Relaxed structures: Nb2WCN2

Films of Nb2WCN2 with (11-20) faces were cut to different thicknesses. Each has the bulk's composition, and bare surfaces. The in-plane lattice was held at the bulk's, and all atoms relaxed.

The (11-20) surface of Nb2WCN2 (P3m1), 4.4 Å film, relaxed in PBE:
18
Lattice="8.64 0 0 0 5.1067 0 0 0 15.9483" pbc="T T F"
Nb 7.164 4.399 6.543
N 0.027 0.725 6.633
C 5.681 0.79 6.634
Nb 1.467 4.344 6.572
W 4.328 4.378 6.647
N 2.914 0.722 6.652
Nb 1.447 1.644 7.974
Nb 7.203 1.671 7.974
W 4.345 1.773 7.974
N 0.045 3.381 7.974
N 2.847 3.35 7.974
C 5.749 3.428 7.974
N 0.027 0.725 9.315
N 2.914 0.722 9.296
C 5.681 0.79 9.314
W 4.328 4.378 9.301
Nb 1.467 4.344 9.377
Nb 7.164 4.399 9.405

The (11-20) surface of Nb2WCN2 (P3m1), 5.9 Å film, relaxed in PBE:
24
Lattice="8.64 0 0 0 5.1067 0 0 0 17.4225" pbc="T T F"
Nb 7.172 4.368 6.541
C 5.705 0.768 6.644
Nb 1.466 4.358 6.587
N 0.017 0.704 6.658
N 2.901 0.738 6.672
W 4.332 4.402 6.68
Nb 1.442 1.683 7.949
Nb 7.2 1.702 7.938
N 0.031 3.392 7.92
W 4.33 1.731 7.959
N 2.89 3.376 7.953
C 5.714 3.42 7.957
N 0.031 0.838 9.502
N 2.89 0.823 9.47
C 5.714 0.867 9.466
Nb 1.442 4.236 9.474
W 4.33 4.284 9.464
Nb 7.2 4.255 9.485
W 4.332 1.848 10.742
Nb 1.466 1.804 10.835
N 0.017 3.257 10.764
N 2.901 3.291 10.75
C 5.705 3.321 10.779
Nb 7.172 1.815 10.881

The (11-20) surface of Nb2WCN2 (P3m1), 7.4 Å film, relaxed in PBE:
30
Lattice="8.64 0 0 0 5.1067 0 0 0 18.8966" pbc="T T F"
Nb 7.167 4.366 6.535
C 5.695 0.755 6.647
Nb 1.47 4.351 6.58
N 0.021 0.697 6.655
N 2.906 0.729 6.679
W 4.324 4.382 6.667
Nb 1.448 1.69 7.949
Nb 7.196 1.701 7.937
N 0.031 3.387 7.933
W 4.336 1.731 7.972
N 2.898 3.384 7.983
C 5.709 3.413 7.964
N 0.027 0.877 9.448
N 2.909 0.873 9.448
C 5.69 0.886 9.448
Nb 1.445 4.256 9.448
W 4.324 4.268 9.448
Nb 7.202 4.27 9.448
Nb 1.448 1.69 10.947
W 4.336 1.731 10.924
N 2.898 3.384 10.914
C 5.709 3.413 10.933
Nb 7.196 1.701 10.959
N 0.031 3.387 10.963
N 0.021 0.697 12.242
N 2.906 0.729 12.217
W 4.324 4.382 12.229
C 5.695 0.755 12.25
Nb 1.47 4.351 12.317
Nb 7.167 4.366 12.362

The (11-20) surface of Nb2WCN2 (P3m1), 8.8 Å film, relaxed in PBE:
36
Lattice="8.64 0 0 0 5.1067 0 0 0 20.3708" pbc="T T F"
Nb 7.163 4.365 6.533
N 0.021 0.694 6.647
C 5.691 0.753 6.637
Nb 1.473 4.346 6.581
N 2.91 0.723 6.677
W 4.322 4.373 6.668
Nb 1.448 1.686 7.943
Nb 7.193 1.697 7.923
N 0.033 3.383 7.929
W 4.335 1.732 7.966
N 2.902 3.387 8.004
C 5.703 3.414 7.976
N 0.024 0.868 9.449
C 5.693 0.876 9.444
Nb 7.196 4.268 9.444
N 2.915 0.865 9.46
Nb 1.447 4.261 9.451
W 4.33 4.27 9.468
Nb 1.447 1.707 10.92
W 4.33 1.717 10.903
Nb 7.196 1.715 10.927
N 0.024 3.422 10.922
N 2.915 3.418 10.91
C 5.693 3.429 10.927
N 0.033 0.83 12.442
N 2.902 0.834 12.367
C 5.703 0.861 12.395
Nb 1.448 4.24 12.428
W 4.335 4.285 12.404
Nb 7.193 4.251 12.448
W 4.322 1.819 13.702
N 0.021 3.247 13.723
N 2.91 3.276 13.694
C 5.691 3.306 13.734
Nb 1.473 1.793 13.79
Nb 7.163 1.811 13.838
